Relaxed structures: Ga5AlP3Sb3

The amount of Ge in Ga5AlP3Sb3 was varied, by putting it in place of one Ga atom (site 3 of 5) in cells of 48 and 12 atoms. In each cell the atoms and the lattice relaxed.

Ga5AlP3Sb3 (P3m1), relaxed in WC (GPAW):
{"group": "P3m1", "cell": {"a": 4.085, "c": 20.256}, "sites": [["Al", "1b", "1/3", "2/3", 0.9876], ["Ga", "1b", "1/3", "2/3", 0.3215], ["Ga", "1b", "1/3", "2/3", 0.6837], ["Ga", "1c", "2/3", "1/3", 0.1698], ["Ga", "1c", "2/3", "1/3", 0.5032], ["Ga", "1c", "2/3", "1/3", 0.8361], ["P", "1b", "1/3", "2/3", 0.8011], ["P", "1c", "2/3", "1/3", 0.2875], ["P", "1c", "2/3", "1/3", 0.9546], ["Sb", "1b", "1/3", "2/3", 0.1191], ["Sb", "1b", "1/3", "2/3", 0.4529], ["Sb", "1c", "2/3", "1/3", 0.6328]]}

Ga5AlP3Sb3 (P3m1), relaxed in MS2 (GPAW):
{"group": "P3m1", "cell": {"a": 4.083, "c": 20.284}, "sites": [["Al", "1b", "1/3", "2/3", 0.9879], ["Ga", "1b", "1/3", "2/3", 0.3222], ["Ga", "1b", "1/3", "2/3", 0.683], ["Ga", "1c", "2/3", "1/3", 0.1699], ["Ga", "1c", "2/3", "1/3", 0.5033], ["Ga", "1c", "2/3", "1/3", 0.8358], ["P", "1b", "1/3", "2/3", 0.8005], ["P", "1c", "2/3", "1/3", 0.2876], ["P", "1c", "2/3", "1/3", 0.9544], ["Sb", "1b", "1/3", "2/3", 0.1195], ["Sb", "1b", "1/3", "2/3", 0.4532], ["Sb", "1c", "2/3", "1/3", 0.6326]]}

Ge substituting for Ga (site 3 of 5) in Ga5AlP3Sb3 (P3m1), 5% Ge, spin-polarized, relaxed in PBE (Quantum ESPRESSO):
{"group": "P3m1", "cell": {"a": 8.279, "c": 20.425}, "sites": [["Al", "1a", 0, 0, 0.9883], ["Al", "3d", 0.5001, 0.0001, 0.9871], ["Ga", "1a", 0, 0, 0.6849], ["Ga", "1c", "2/3", "1/3", 0.1703], ["Ga", "1c", "2/3", "1/3", 0.5033], ["Ga", "1c", "2/3", "1/3", 0.8362], ["Ga", "3d", 0.0002, 0.5001, 0.6849], ["Ga", "3d", 0.0018, 0.5009, 0.3205], ["Ga", "3d", 0.1665, 0.3331, 0.8365], ["Ga", "3d", 0.1673, 0.3346, 0.503], ["Ga", "3d", 0.1679, 0.3359, 0.1697], ["Ge", "1a", 0, 0, 0.3181], ["P", "1a", 0, 0, 0.8016], ["P", "1c", "2/3", "1/3", 0.2873], ["P", "1c", "2/3", "1/3", 0.9543], ["P", "3d", 0.0002, 0.5001, 0.8017], ["P", "3d", 0.1665, 0.3331, 0.9547], ["P", "3d", 0.1713, 0.3425, 0.2865], ["Sb", "1a", 0, 0, 0.1205], ["Sb", "1a", 0, 0, 0.4531], ["Sb", "1c", "2/3", "1/3", 0.6336], ["Sb", "3d", 0.1666, 0.3331, 0.6335], ["Sb", "3d", 0.5002, 0.0004, 0.4525], ["Sb", "3d", 0.5005, 0.001, 0.1187]]}

Ge substituting for Ga (site 3 of 5) in Ga5AlP3Sb3 (P3m1), 20% Ge, relaxed in PBE (Quantum ESPRESSO):
12
Lattice="4.1859 0 0 -2.093 3.6251 0 0 0 20.1576" pbc="T T T"
Sb 0 2.417 2.465
Ga 2.093 1.208 3.455
P 2.093 1.208 5.848
Ge 0 2.417 6.389
Sb 0 2.417 9.096
Ga 2.093 1.208 10.082
Sb 2.093 1.208 12.752
Ga 0 2.417 13.757
P 0 2.417 16.154
Ga 2.093 1.208 16.859
P 2.093 1.208 19.274
Al 0 2.417 19.928

Ge substituting for Ga (site 3 of 5) in Ga5AlP3Sb3 (P3m1), 20% Ge, relaxed in WC (GPAW):
12
Lattice="4.1405 0 0 -2.0702 3.5858 0 0 0 19.9104" pbc="T T T"
Sb 0 2.391 2.449
Ga 2.07 1.195 3.422
P 2.07 1.195 5.805
Ge 0 2.391 6.317
Sb 0 2.391 8.979
Ga 2.07 1.195 9.946
Sb 2.07 1.195 12.578
Ga 0 2.391 13.564
P 0 2.391 15.951
Ga 2.07 1.195 16.644
P 2.07 1.195 19.047
Al 0 2.391 19.69

Ge substituting for Ga (site 3 of 5) in Ga5AlP3Sb3 (P3m1), 20% Ge, relaxed in MS2 (GPAW):
12
Lattice="4.1404 0 0 -2.0702 3.5857 0 0 0 19.907" pbc="T T T"
Sb 0 2.39 2.469
Ga 2.07 1.195 3.433
P 2.07 1.195 5.815
Ge 0 2.39 6.317
Sb 0 2.39 8.971
Ga 2.07 1.195 9.934
Sb 2.07 1.195 12.564
Ga 0 2.39 13.547
P 0 2.39 15.937
Ga 2.07 1.195 16.635
P 2.07 1.195 19.043
Al 0 2.39 19.701
